Computed properties of Sc3In2AlN6 (P4mm)

The starting structure is that of ScN (Fm-3m), with 1/6 of the Sc replaced by Al and 1/3 of the Sc replaced by In in one ordered arrangement.

VASP relaxed the cell in PBE, with PBE PAW potentials (N, Al, Sc_sv, In_d), a 520 eV cutoff, Gaussian smearing of 0.1 eV. That geometry also served for the hybrid HSE06 (VASP). A copy was also relaxed with the machine-learned potential PET-OMat-S.

Computing times, on virtual CPUs of a shared server
Method | k-points | One run
PBE (VASP) | 9×9×2 | 3.1 min on 1 CPU
SCAN (VASP) | 9×9×2 | 9.3 min on 1 CPU
HSE06 (VASP) | 5×5×1 | 11 min on 2 CPUs
PET-OMat-S | n/a | under 1 s on 1 CPU
One run is the wall time to compute the 12-atom cell from scratch, at fixed geometry with those k-points, plus any analysis of its bands, orbitals and charges, which differs between methods.

The HSE06 k-mesh misses a band edge, which was reached by a step of 0.14 eV along the PBE bands.

The crystal is tetragonal, P4mm (No. 99), with a = 3.212 Å, c = 13.561 Å. Its sites are N 1a (0, 0, 0.8332), 1b (1/2, 1/2, 0.6622), 1a (0, 0, 0.4818), 1b (1/2, 1/2, 0.3292), 1a (0, 0, 0.1763), 1b (1/2, 1/2, 0.0101); Al 1a (0, 0, 0.3296); Sc 1a (0, 0, 0.0099), 1a (0, 0, 0.6633), 1b (1/2, 1/2, 0.1761); In 1b (1/2, 1/2, 0.8371), 1b (1/2, 1/2, 0.4912).

Property | PBE | HSE06 | PET-OMat-S
Band gap (eV) | 0.33 | 1.36 | n/a
Formation energy (eV/atom) | −0.948 | n/a | −1.005
Volume per atom (Å³) | 11.66 | n/a | 11.65
Harmonic-mean electron mass (m_e) | 0.284 | n/a | n/a

In PBE the gap is indirect; the valence edge is mainly N p; the conduction edge is mainly Sc d.

At 0 K, PET-OMat-S finds it unstable, with imaginary vibration at the zone centre (down to 201i cm⁻¹).